Relaxed structures: Ti4Pt3NiGe4

One point defect at a time was put into Ti4Pt3NiGe4: Ge vacancy (next to 4 Pt); Ge vacancy (next to 1 Ni, 3 Pt and 6 Ti). The perfect cell has 24 atoms. Its lattice was held, and the atoms relaxed.

Ti4Pt3NiGe4 (Amm2), relaxed in r2SCAN+rVV10:
{"group": "Amm2", "cell": {"a": 4.133, "b": 8.274, "c": 11.747}, "sites": [["Ge", "2a", 0, 0, 0.2492], ["Ge", "2a", 0, 0, 0.7572], ["Ge", "4e", 0.5, 0.2401, 0.9961], ["Ni", "2b", 0.5, 0, 0.8746], ["Pt", "2b", 0.5, 0, 0.3753], ["Pt", "4d", 0, 0.2495, 0.6251], ["Ti", "2a", 0, 0, 0.5002], ["Ti", "2a", 0, 0, 0.9934], ["Ti", "4e", 0.5, 0.2422, 0.7539]]}

A neutral Ge vacancy (next to 4 Pt) in Ti4Pt3NiGe4 (Amm2), 24-atom cell, relaxed in r2SCAN:
23
Lattice="8.2891 0 0 0 8.2967 0 -4.1446 -4.1483 5.8888" pbc="T T T"
Ti 0 4.148 0.013
Pt 0 2.089 1.466
Pt 4.145 2.089 1.475
Pt 0 6.208 1.466
Pt 4.145 6.208 1.475
Ge 4.145 0 2.9
Ti -2.076 2.141 2.993
Ti 2.076 2.141 2.993
Ge 4.145 4.148 3.027
Ti -2.076 6.156 2.993
Ti 2.076 6.156 2.993
Ge 0 4.148 3.06
Pt -2.091 0 4.436
Pt 2.091 0 4.436
Ni -2.073 4.148 4.403
Ni 2.073 4.148 4.403
Ge -2.052 -2.184 5.843
Ge 2.052 -2.184 5.843
Ge -2.052 2.184 5.843
Ge 2.052 2.184 5.843
Ti 0 4.148 5.81
Ti 4.145 4.148 5.794
Ti 0 0 5.888

A neutral Ge vacancy (next to 4 Pt) in Ti4Pt3NiGe4 (Amm2), 24-atom cell, relaxed in PBEsol:
23
Lattice="8.2496 0 0 0 8.2567 0 -4.1248 -4.1284 5.8629" pbc="T T T"
Ti 0 4.128 0.013
Ti 4.125 4.128 0.001
Pt 0 2.072 1.465
Pt 4.125 2.08 1.468
Pt 0 6.185 1.465
Pt 4.125 6.177 1.468
Ge 4.125 0 2.889
Ti -2.068 2.132 2.981
Ti 2.068 2.132 2.981
Ge 0 4.128 3.046
Ge 4.125 4.128 3.016
Ti -2.068 6.125 2.981
Ti 2.068 6.125 2.981
Pt -2.075 0 4.412
Pt 2.075 0 4.412
Ni -2.063 4.128 4.383
Ni 2.063 4.128 4.383
Ge -2.044 -2.174 5.817
Ge 2.044 -2.174 5.817
Ge -2.044 2.174 5.817
Ge 2.044 2.174 5.817
Ti 0 4.128 5.783
Ti 4.125 4.128 5.766

A neutral Ge vacancy (next to 4 Pt) in Ti4Pt3NiGe4 (Amm2), 24-atom cell, relaxed in r2SCAN+rVV10:
23
Lattice="8.2668 0 0 0 8.2737 0 -4.1334 -4.1368 5.8737" pbc="T T T"
Ti 0 4.137 0.014
Pt 0 2.079 1.465
Pt 4.133 2.084 1.471
Pt 0 6.195 1.465
Pt 4.133 6.19 1.471
Ge 4.133 0 2.893
Ti -2.07 2.135 2.986
Ti 2.07 2.135 2.986
Ge 4.133 4.137 3.02
Ti -2.07 6.139 2.986
Ti 2.07 6.139 2.986
Ge 0 4.137 3.052
Pt -2.083 0 4.423
Pt 2.083 0 4.423
Ni -2.068 4.137 4.391
Ni 2.068 4.137 4.391
Ge -2.047 -2.179 5.829
Ge 2.047 -2.179 5.829
Ge -2.047 2.179 5.829
Ge 2.047 2.179 5.829
Ti 0 4.137 5.793
Ti 4.133 4.137 5.778
Ti 0 0 5.872

A neutral Ge vacancy (next to 1 Ni, 3 Pt and 6 Ti) in Ti4Pt3NiGe4 (Amm2), 24-atom cell, spin-polarized, relaxed in r2SCAN:
23
Lattice="8.2891 0 0 0 8.2967 0 -4.1446 -4.1483 5.8888" pbc="T T T"
Ti -0.003 4.161 0.007
Ti 4.148 4.161 0.007
Pt 0.005 2.082 1.479
Pt 4.139 2.082 1.479
Pt 0.007 6.222 1.477
Pt 4.137 6.222 1.477
Ge -0.032 -0.018 2.937
Ge 4.176 -0.018 2.937
Ti 2.072 2.106 2.951
Ti -2.072 2.15 3.012
Ge -0.017 4.166 3.034
Ge 4.161 4.166 3.034
Ti -2.072 6.162 2.996
Ti 2.072 6.151 3.015
Ni 2.072 4.053 4.34
Pt -2.072 0.016 4.44
Pt 2.072 0.025 4.407
Ni -2.072 4.153 4.421
Ge -2.072 -2.153 5.811
Ti 0.015 4.152 5.806
Ti 4.129 4.152 5.806
Ge -2.072 2.173 5.857
Ge 2.072 2.166 5.868

A neutral Ge vacancy (next to 1 Ni, 3 Pt and 6 Ti) in Ti4Pt3NiGe4 (Amm2), 24-atom cell, spin-polarized, relaxed in PBEsol:
23
Lattice="8.2496 0 0 0 8.2567 0 -4.1248 -4.1284 5.8629" pbc="T T T"
Ti -0.003 4.14 0.006
Ti 4.128 4.14 0.006
Pt 0 2.073 1.469
Pt 4.124 2.073 1.469
Pt 0.008 6.191 1.471
Pt 4.117 6.191 1.471
Ge -0.03 -0.017 2.924
Ge 4.155 -0.017 2.924
Ti 2.062 2.1 2.94
Ti -2.062 2.14 3
Ge -0.018 4.144 3.021
Ge 4.143 4.144 3.021
Ti -2.062 6.131 2.983
Ti 2.062 6.122 3
Ni 2.062 4.043 4.327
Pt -2.062 0.014 4.422
Pt 2.062 0.02 4.39
Ni -2.062 4.133 4.402
Ge -2.062 -2.145 5.789
Ge -2.062 2.164 5.829
Ge 2.062 2.154 5.842
Ti 0.013 4.131 5.78
Ti 4.112 4.131 5.78

A neutral Ge vacancy (next to 1 Ni, 3 Pt and 6 Ti) in Ti4Pt3NiGe4 (Amm2), 24-atom cell, spin-polarized, relaxed in r2SCAN+rVV10:
23
Lattice="8.2668 0 0 0 8.2737 0 -4.1334 -4.1368 5.8737" pbc="T T T"
Ti -0.004 4.149 0.007
Ti 4.137 4.149 0.007
Pt 0.001 2.077 1.473
Pt 4.132 2.077 1.473
Pt 0.007 6.205 1.474
Pt 4.126 6.205 1.474
Ge -0.032 -0.018 2.93
Ge 4.165 -0.018 2.93
Ti 2.067 2.099 2.942
Ti -2.067 2.145 3.005
Ge -0.017 4.154 3.026
Ge 4.151 4.154 3.026
Ti -2.067 6.144 2.989
Ti 2.067 6.132 3.011
Ni 2.067 4.042 4.33
Pt -2.067 0.016 4.43
Pt 2.067 0.022 4.397
Ni -2.067 4.142 4.41
Ge -2.067 -2.148 5.797
Ge -2.067 2.169 5.842
Ti 0.018 4.142 5.79
Ti 4.115 4.142 5.79
Ge 2.067 2.16 5.853
